Computed properties of NaAg2Al3O6 (C2/m)

NaAg2Al3O6 was built from NaAlO2 (R-3m) by replacing 66.7% of the Na by Ag in an ordered pattern.

We optimised the atoms and lattice with plane-wave PBEsol in our DFT code, keeping the symmetry. We then ran the hybrid PBE0 (our DFT code) on the result. For comparison we relaxed it with the machine-learned potential MACE-MPA-0.

Computing times, on virtual CPUs of a shared Intel Xeon (Granite Rapids) server
Method | k-points | One run
PBEsol (our DFT code) | 6×6×5 | 44 s on 1 CPU
r2SCAN+D4 (our DFT code) | 6×6×5 | 46 s on 1 CPU
PBE0 (our DFT code) | 3×3×3 | 78 s on 1 CPU
MACE-MPA-0 | n/a | under 1 s on 1 CPU
One run is the wall time to compute the 12-atom cell from scratch, at fixed geometry with those k-points, plus any analysis of its bands, orbitals and charges, which differs between methods.

The PBE0 k-mesh misses a band edge, which was reached by a step of 0.09 eV along the PBEsol bands.

The crystal is monoclinic (C2/m). Its primitive cell in POSCAR format:
NaAg2Al3O6
1.0
-4.3159 -2.4914 0.0028
-4.3163 2.492 0.0056
1.4441 -0.8337 -5.6802
O Ag Na Al
6 2 1 3
Direct
0.3343 0.5583 0.6734
0.6667 0.8905 0.673
0.999 0.226 0.6734
0.999 0.775 0.3266
0.3343 0.1074 0.3266
0.6667 0.4429 0.327
0.9997 0.0001 0
0.3336 0.3332 0
0.6667 0.6667 0
0.0013 0.4993 0.5
0.332 0.834 0.5
0.6667 0.1667 0.5

Property | Method and value
Band gap (eV) | PBEsol gives 1.31, PBE0 gives 3.70
Formation energy (eV/atom) | PBEsol gives −2.091, MACE-MPA-0 gives −2.164
Volume per atom (Å³) | PBEsol gives 10.18, MACE-MPA-0 gives 10.68
Harmonic-mean electron mass (m_e) | PBEsol gives 0.330
Harmonic-mean hole mass (m_e) | PBEsol gives 1.16

In PBEsol the gap is indirect; the valence edge is mainly O p and Ag d; the conduction edge is mainly Ag s and O s.

At 0 K, PBEsol finds almost no stiffness against one strain, though PBEsol in the program VASP finds no imaginary vibration at the zone centre.